Crystal record: In3B2Sb5 (C2/m)

This crystal was derived from In3Ga2Sb5 (C2/m; itself made from InSb by substitution) by replacing Ga by B.

VASP relaxed the cell in r2SCAN, with PBE PAW potentials (B, In_d, Sb), a 520 eV cutoff, Gaussian smearing of 0.1 eV. A copy was also relaxed with PBEsol (VASP) and the machine-learned potential PET-MAD-S 1.6.

Computing times, on virtual CPUs of a shared Intel Xeon server
Method | k-points | One run
r2SCAN (VASP) | 8×8×8 | 3.3 min on 12 CPUs
PBEsol (VASP) | 8×8×8 | 3.3 min on 6 CPUs
PET-MAD-S 1.6 | n/a | under 1 s on 1 CPU
One run is the wall time to compute the 10-atom cell from scratch, at fixed geometry with those k-points, plus any analysis of its bands, orbitals and charges, which differs between methods.

An atom moved by 1.1 Å as the cell relaxed, so its bonds may not be those that it was built with. The cell's proportions changed by 40% as it relaxed. A machine-learned potential finds that this structure, once disturbed, distorts and gains at least 27 meV per atom. The density of states is a broadened average over interpolated bands, and can be 20% or more from the value at the Fermi level itself.

The crystal is monoclinic, C2/m (No. 12), with a = 14.594 Å, b = 3.436 Å, c = 11.958 Å, β = 123.8°. Its sites are B 4i (0.1493, 0, 0.3760); In 2d (0, 1/2, 1/2), 4i (0.7185, 0, 0.0906); Sb 4i (0.2234, 0, 0.6097), 4i (0.5190, 0, 0.2647), 2a (0, 0, 0).

At 0 K, PET-MAD-S 1.6 finds it unstable against strain. In r2SCAN it is unstable against its elements.

Property | Method and value
Formation energy (eV/atom) | r2SCAN gives 0.423, PBEsol gives 0.393, PET-MAD-S 1.6 gives 0.433
Volume per atom (Å³) | r2SCAN gives 24.91, PBEsol gives 23.55, PET-MAD-S 1.6 gives 24.51
Density of states at E_F (states/eV per atom) | r2SCAN gives 0.39, PBEsol gives 0.42

It has no band gap in r2SCAN, and the states at the Fermi level are mainly Sb p and In p.